Relaxed structures: ZrPI

In ZrPI, a fraction x of the Zr atoms was replaced by Hf. Every composition used one cell of 12 atoms with 4 of these sites, and the atoms and the lattice relaxed.

ZrPI (P3m1), relaxed in LDA (GPAW):
{"group": "P3m1", "cell": {"a": 3.78, "c": 6.164}, "sites": [["I", "1b", "1/3", "2/3", 0.2861], ["P", "1a", 0, 0, 0.7568], ["Zr", "1c", "2/3", "1/3", 0.9571]]}

ZrPI (P3m1), relaxed in r2SCAN+D3(BJ)-ATM (our DFT code):
{"group": "P3m1", "cell": {"a": 3.885, "c": 6.458}, "sites": [["I", "1b", "1/3", "2/3", 0.7259], ["P", "1a", 0, 0, 0.2289], ["Zr", "1c", "2/3", "1/3", 0.0452]]}

HfZrP2I2 (Pm), relaxed in PBE+D3(BJ) (our DFT code):
{"group": "Pm", "cell": {"a": 6.242, "b": 3.815, "c": 6.611, "beta": 90.01}, "sites": [["Hf", "1a", 0.9577, 0, 0.3339], ["I", "1a", 0.2849, 0, 0.6659], ["I", "1b", 0.2851, 0.5, 0.1674], ["P", "1a", 0.7584, 0, 0.003], ["P", "1b", 0.7599, 0.5, 0.4971], ["Zr", "1b", 0.9539, 0.5, 0.8327]]}

HfZrP2I2 (Pm), relaxed in LDA (GPAW):
{"group": "Pm", "cell": {"a": 6.173, "b": 3.77, "c": 6.531, "beta": 90.0}, "sites": [["Hf", "1a", 0.9586, 0, 0.3338], ["I", "1a", 0.2848, 0, 0.6657], ["I", "1b", 0.285, 0.5, 0.1675], ["P", "1a", 0.7574, 0, 0.0031], ["P", "1b", 0.759, 0.5, 0.497], ["Zr", "1b", 0.9552, 0.5, 0.8328]]}

HfZrP2I2 (Pm), relaxed in r2SCAN+D3(BJ)-ATM (our DFT code):
{"group": "Pm", "cell": {"a": 6.46, "b": 3.867, "c": 6.702, "beta": 90.01}, "sites": [["Hf", "1a", 0.9568, 0, 0.3338], ["I", "1a", 0.2731, 0, 0.6655], ["I", "1b", 0.2732, 0.5, 0.1677], ["P", "1a", 0.7712, 0, 0.0037], ["P", "1b", 0.7731, 0.5, 0.4965], ["Zr", "1b", 0.9525, 0.5, 0.8328]]}

HfPI (P3m1), relaxed in LDA (GPAW):
{"group": "P3m1", "cell": {"a": 3.76, "c": 6.182}, "sites": [["Hf", "1c", "2/3", "1/3", 0.9567], ["I", "1b", "1/3", "2/3", 0.2837], ["P", "1a", 0, 0, 0.7595]]}
